Crystal record: Mo4S6SeTe (P3m1)

The starting structure is that of Mo2S3Se (P3m1), with 1/2 of the Se replaced by Te in one ordered arrangement.

The geometry is from PBE+D3(BJ) (VASP, 450 eV cutoff) under symmetry constraints. Single-point runs followed with the hybrid HSE06 (VASP).

Computing times, on virtual CPUs of a shared server
Method | k-points | One run
PBE+D3(BJ) (VASP) | 12×12×2 | 4 min on 2 CPUs
r2SCAN+rVV10 (VASP) | 12×12×2 | 28 min on 4 CPUs
HSE06 (VASP) | 7×7×1 | 10 min on 16 CPUs
One run is the wall time to compute the 12-atom cell from scratch, at fixed geometry with those k-points, plus any analysis of its bands, orbitals and charges, which differs between methods.

The HSE06 k-mesh misses a band edge, which was reached by a step of 0.26 eV along the PBE+D3(BJ) bands. Spin-orbit coupling is left out of the properties listed below, though the crystal holds Te. The formation energy's elemental references include the S8 molecule.

The crystal is trigonal (P3m1). Its primitive cell in POSCAR format:
Mo4S6SeTe
1.0
-1.6024 -2.7755 0
-1.6024 2.7755 0
0 0 -24.6859
S Se Mo Te
6 1 4 1
Direct
0 0 0.5678
0 0 0.6932
0.6667 0.3333 0.8102
0 0 0.0613
0 0 0.1867
0.6667 0.3333 0.3034
0.6667 0.3333 0.9417
0.6667 0.3333 0.6304
0 0 0.8722
0.6667 0.3333 0.1239
0 0 0.3648
0.6667 0.3333 0.4444

Band gap (eV): PBE+D3(BJ) gives 0.26, HSE06 gives 0.64
Formation energy (eV/atom): PBE+D3(BJ) gives −0.845
Volume per atom (Å³): PBE+D3(BJ) gives 18.30